Relaxed structures: Mg2AlB6

In Mg2AlB6, a fraction x of the Al atoms was replaced by In. Every composition used one cell of 18 atoms with 2 of these sites, and the atoms and the lattice relaxed.

Mg2AlB6 (Cmmm), relaxed in PBEsol (VASP):
{"group": "Cmmm", "cell": {"a": 3.042, "b": 5.266, "c": 10.199}, "sites": [["Al", "2a", 0, 0, 0], ["B", "4j", 0, 0.3324, 0.5], ["B", "8n", 0, 0.3335, 0.1538], ["Mg", "4k", 0, 0, 0.3309]]}

Mg2InB6 (Cmmm), relaxed in PBEsol (VASP):
{"group": "Cmmm", "cell": {"a": 3.118, "b": 5.393, "c": 10.658}, "sites": [["B", "4j", 0, 0.3322, 0.5], ["B", "8n", 0, 0.3334, 0.1777], ["In", "2a", 0, 0, 0], ["Mg", "4k", 0, 0, 0.3407]]}
